Relaxed structures: URh2Ge2

Films of URh2Ge2 with (100) faces were cut to different thicknesses. Each has the bulk's composition, and bare surfaces. The in-plane lattice was held at the bulk's, and all atoms relaxed.

URh2Ge2 (P4/nmm), spin-polarized, not the ground state, relaxed in PBEsol:
{"group": "P4/nmm", "origin": 2, "cell": {"a": 4.129, "c": 10.009}, "sites": [["Ge", "2b", 0.25, 0.75, 0.5], ["Ge", "2c", 0.25, 0.25, 0.1328], ["Rh", "2a", 0.25, 0.75, 0], ["Rh", "2c", 0.25, 0.25, 0.3698], ["U", "2c", 0.25, 0.25, 0.7447]]}

The (100) surface of URh2Ge2 (P4/nmm), 4.1 Å film, spin-polarized, not the ground state, relaxed in PBEsol:
10
Lattice="4.1286 0 0 0 10.0093 0 0 0 15.0643" pbc="T T F"
Ge 0 1.095 5.986
U 0 8.105 6.618
Rh 2.064 9.813 6.62
Ge 2.064 4.511 6.786
Rh 0 3.157 7.429
Rh 2.064 6.852 7.635
Ge 0 5.499 8.279
Rh 0 0.196 8.445
U 2.064 1.904 8.447
Ge 2.064 8.914 9.078

The (100) surface of URh2Ge2 (P4/nmm), 8.3 Å film, spin-polarized, not the ground state, relaxed in PBEsol:
20
Lattice="4.1286 0 0 0 10.0093 0 0 0 19.1929" pbc="T T F"
Ge 2.064 4.872 6.234
Ge 0 0.656 6.254
Rh 0 3.215 6.367
Rh 2.064 9.457 6.843
U 0 7.475 6.95
U 2.064 2.286 8.007
Ge 0 4.689 8.326
Rh 2.064 6.039 8.516
Rh 0 9.708 8.646
Ge 2.064 8.392 9.066
Ge 0 1.617 10.127
Rh 2.064 0.302 10.547
Rh 0 3.97 10.677
Ge 2.064 5.32 10.867
U 0 7.723 11.186
U 2.064 2.534 12.242
Rh 0 0.552 12.35
Rh 2.064 6.795 12.826
Ge 2.064 9.353 12.939
Ge 0 5.137 12.959
